Relaxed structures: CoGa

In CoGa, one Ga atom in 16 was replaced by Cd or Sn. All runs used one cell of 32 atoms, in which the atoms and the lattice relaxed.

Cd substituting for Ga in CoGa (Pm-3m), 1 in 16, relaxed in PBEsol:
{"group": "Fm-3m", "cell": {"a": 11.418}, "sites": [["Cd", "4a", 0, 0, 0], ["Co", "32f", 0.1243, 0.1243, 0.3757], ["Co", "32f", 0.1293, 0.1293, 0.1293], ["Ga", "4b", 0, 0, 0.5], ["Ga", "8c", 0.25, 0.25, 0.25], ["Ga", "24d", 0, 0.25, 0.25], ["Ga", "24e", 0, 0, 0.2492]]}

Sn substituting for Ga in CoGa (Pm-3m), 1 in 16, spin-polarized, relaxed in PBEsol:
{"group": "Fm-3m", "cell": {"a": 11.434}, "sites": [["Co", "32f", 0.125, 0.125, 0.375], ["Co", "32f", 0.1275, 0.1275, 0.1275], ["Ga", "4b", 0, 0, 0.5], ["Ga", "8c", 0.25, 0.25, 0.25], ["Ga", "24d", 0, 0.25, 0.25], ["Ga", "24e", 0, 0, 0.2531], ["Sn", "4a", 0, 0, 0]]}
